Relaxed structures: BaZrO3

In BaZrO3, one Zr atom in 8 was replaced by Sr, Sn or Au. All runs used one cell of 40 atoms, in which the atoms and the lattice relaxed.

Sr substituting for Zr in BaZrO3 (I4/mcm), 1 in 8, spin-polarized, relaxed in PBEsol:
{"group": "I4/m", "cell": {"a": 8.396, "c": 17.041}, "sites": [["Ba", "16i", 0.2491, 0.7506, 0.1268], ["O", "4e", 0, 0, 0.1373], ["O", "4e", 0, 0, 0.3783], ["O", "8g", 0, 0.5, 0.1257], ["O", "8h", 0.0446, 0.2487, 0.5], ["O", "8h", 0.0569, 0.2685, 0], ["O", "16i", 0.0206, 0.7488, 0.2553], ["Sr", "2a", 0, 0, 0], ["Zr", "2b", 0, 0, 0.5], ["Zr", "4c", 0, 0.5, 0], ["Zr", "4d", 0, 0.5, 0.25], ["Zr", "4e", 0, 0, 0.2534]]}

Sr substituting for Zr in BaZrO3 (I4/mcm), 1 in 8, spin-polarized, relaxed in r2SCAN (doubtful):
{"group": "I4/m", "cell": {"a": 8.462, "c": 17.146}, "sites": [["Ba", "16i", 0.2489, 0.249, 0.1271], ["O", "4e", 0, 0, 0.138], ["O", "4e", 0, 0, 0.3786], ["O", "8g", 0, 0.5, 0.1258], ["O", "8h", 0.0394, 0.2489, 0.5], ["O", "8h", 0.051, 0.2688, 0], ["O", "16i", 0.0139, 0.7486, 0.2552], ["Sr", "2a", 0, 0, 0], ["Zr", "2b", 0, 0, 0.5], ["Zr", "4c", 0, 0.5, 0], ["Zr", "4d", 0, 0.5, 0.25], ["Zr", "4e", 0, 0, 0.2535]]}

Sr substituting for Zr in BaZrO3 (I4/mcm), 1 in 8, spin-polarized, relaxed in HSE06 (doubtful):
{"group": "I4/m", "cell": {"a": 8.442, "c": 17.089}, "sites": [["Ba", "16i", 0.2482, 0.2493, 0.1269], ["O", "4e", 0, 0, 0.1383], ["O", "4e", 0, 0, 0.3788], ["O", "8g", 0, 0.5, 0.1257], ["O", "8h", 0.0386, 0.2488, 0.5], ["O", "8h", 0.0485, 0.269, 0], ["O", "16i", 0.0129, 0.7485, 0.2557], ["Sr", "2a", 0, 0, 0], ["Zr", "2b", 0, 0, 0.5], ["Zr", "4c", 0, 0.5, 0], ["Zr", "4d", 0, 0.5, 0.25], ["Zr", "4e", 0, 0, 0.2533]]}

Sn substituting for Zr in BaZrO3 (I4/mcm), 1 in 8, relaxed in PBEsol:
{"group": "I4/m", "cell": {"a": 8.331, "c": 16.718}, "sites": [["Ba", "16i", 0.2494, 0.7503, 0.1245], ["O", "4e", 0, 0, 0.1241], ["O", "4e", 0, 0, 0.3745], ["O", "8g", 0, 0.5, 0.125], ["O", "8h", 0.0164, 0.2494, 0], ["O", "8h", 0.0168, 0.25, 0.5], ["O", "16i", 0.024, 0.75, 0.2498], ["Sn", "2a", 0, 0, 0], ["Zr", "2b", 0, 0, 0.5], ["Zr", "4c", 0, 0.5, 0], ["Zr", "4d", 0, 0.5, 0.25], ["Zr", "4e", 0, 0, 0.2495]]}

Au substituting for Zr in BaZrO3 (I4/mcm), 1 in 8, spin-polarized, relaxed in PBEsol:
{"group": "I4/m", "cell": {"a": 8.357, "c": 16.618}, "sites": [["Au", "2a", 0, 0, 0], ["Ba", "16i", 0.2475, 0.2475, 0.1238], ["O", "4e", 0, 0, 0.1215], ["O", "4e", 0, 0, 0.3736], ["O", "8g", 0, 0.5, 0.1251], ["O", "8h", 0.0038, 0.254, 0], ["O", "8h", 0.0038, 0.2493, 0.5], ["O", "16i", 0.0068, 0.7504, 0.2484], ["Zr", "2b", 0, 0, 0.5], ["Zr", "4c", 0, 0.5, 0], ["Zr", "4d", 0, 0.5, 0.25], ["Zr", "4e", 0, 0, 0.2501]]}
